Trigonal Pd2AuIn2 from first principles

This crystal was derived from Ni2AuIn2 (P3m1; itself made from Ni2In3 by substitution) by replacing Ni by Pd.

Method
We optimised the atoms and lattice with plane-wave PBEsol in Quantum ESPRESSO, keeping the symmetry. For comparison we relaxed it with the machine-learned potential PET-OMat-S.

Computing times, on virtual CPUs of a shared Intel Xeon (Granite Rapids) server
Method | k-points | One run
PBEsol (Quantum ESPRESSO) | 10×10×7 | 2.4 min on 8 CPUs
r2SCAN (our DFT code) | 10×10×7 | not given
PET-OMat-S | n/a | under 1 s on 1 CPU
One run is the wall time to compute the 5-atom cell from scratch, at fixed geometry with those k-points, plus any analysis of its bands, orbitals and charges, which differs between methods.

The density of states is a broadened average over interpolated bands, and can be 20% or more from the value at the Fermi level itself.

Structure
data_Pd2AuIn2
_symmetry_space_group_name_H-M 'P3m1'
_symmetry_Int_Tables_number 156
_cell_length_a 4.458
_cell_length_b 4.458
_cell_length_c 5.471
_cell_angle_alpha 90
_cell_angle_beta 90
_cell_angle_gamma 120
loop_
_atom_site_label
_atom_site_fract_x
_atom_site_fract_y
_atom_site_fract_z
Pd1 0.6667 0.3333 0.8748
Pd2 0.3333 0.6667 0.1484
In1 0.6667 0.3333 0.3797
In2 0 0 0.9554
Au1 0.3333 0.6667 0.6417

Stability
At 0 K, PET-OMat-S finds no imaginary vibration in a supercell of 40 atoms.

Properties
Method | Formation energy (eV/atom) | Volume per atom (Å³) | Bulk modulus (GPa) | Density of states at E_F (states/eV per atom)
PBEsol | −0.411 | 18.84 | n/a | 0.39
PET-OMat-S | −0.403 | 20.04 | 93 | n/a

It has no band gap in PBEsol.